Relaxed structures: TiSn2S3Se3

In TiSn2S3Se3, every Sn atom was replaced by Hf or Pt. Each began in the structure of TiSn2S3Se3, and the atoms and the lattice relaxed within its symmetry.

TiSn2S3Se3 (R3), relaxed in r2SCAN+rVV10 (VASP):
{"group": "R3", "cell": {"a": 6.408, "c": 18.111}, "sites": [["S", "9b", 0.0007, 0.6701, 0.7464], ["Se", "9b", 0.0258, 0.3586, 0.25], ["Sn", "3a", 0, 0, 0.3299], ["Sn", "3a", 0, 0, 0.9961], ["Ti", "3a", 0, 0, 0.6847]]}

TiHf2S3Se3 (R3), relaxed in rev-vdW-DF2 (VASP):
{"group": "R3", "cell": {"a": 6.248, "c": 17.846}, "sites": [["Hf", "3a", 0, 0, 0.0055], ["Hf", "3a", 0, 0, 0.339], ["S", "9b", 0.0002, 0.6783, 0.7486], ["Se", "9b", 0.0082, 0.3414, 0.2468], ["Ti", "3a", 0, 0, 0.6692]]}

TiPt2S3Se3 (R3), unstable to distortion according to a learned potential, relaxed in r2SCAN+rVV10 (VASP):
{"group": "R3", "cell": {"a": 6.151, "c": 17.267}, "sites": [["Pt", "3a", 0, 0, 0.0009], ["Pt", "3a", 0, 0, 0.3332], ["S", "9b", 0.0102, 0.6751, 0.0778], ["Se", "9b", 0.0006, 0.332, 0.9178], ["Ti", "3a", 0, 0, 0.6789]]}

TiPt2S3Se3 (R3), unstable to distortion according to a learned potential, relaxed in rev-vdW-DF2 (VASP):
{"group": "R3", "cell": {"a": 6.176, "c": 16.803}, "sites": [["Pt", "3a", 0, 0, 0.667], ["Pt", "3a", 0, 0, 0.9989], ["S", "9b", 0.0021, 0.6594, 0.253], ["Se", "9b", 0.0015, 0.3333, 0.085], ["Ti", "3a", 0, 0, 0.3198]]}

TiPt2S3Se3 (R3), held on the lattice of TiSn2S3Se3, relaxed in r2SCAN+rVV10 (VASP):
{"group": "R3", "cell": {"a": 6.407, "c": 18.109}, "sites": [["Pt", "3a", 0, 0, 0.6668], ["Pt", "3a", 0, 0, 0.9998], ["S", "9b", 0.0007, 0.657, 0.2636], ["Se", "9b", 0.0024, 0.3338, 0.741], ["Ti", "3a", 0, 0, 0.3193]]}

TiPt2S3Se3 (R3), held on the lattice of TiSn2S3Se3, relaxed in rev-vdW-DF2 (VASP):
{"group": "R3", "cell": {"a": 6.446, "c": 17.815}, "sites": [["Pt", "3a", 0, 0, 0], ["Pt", "3a", 0, 0, 0.6671], ["S", "9b", 0.0007, 0.6572, 0.2627], ["Se", "9b", 0.0006, 0.3336, 0.0759], ["Ti", "3a", 0, 0, 0.3172]]}
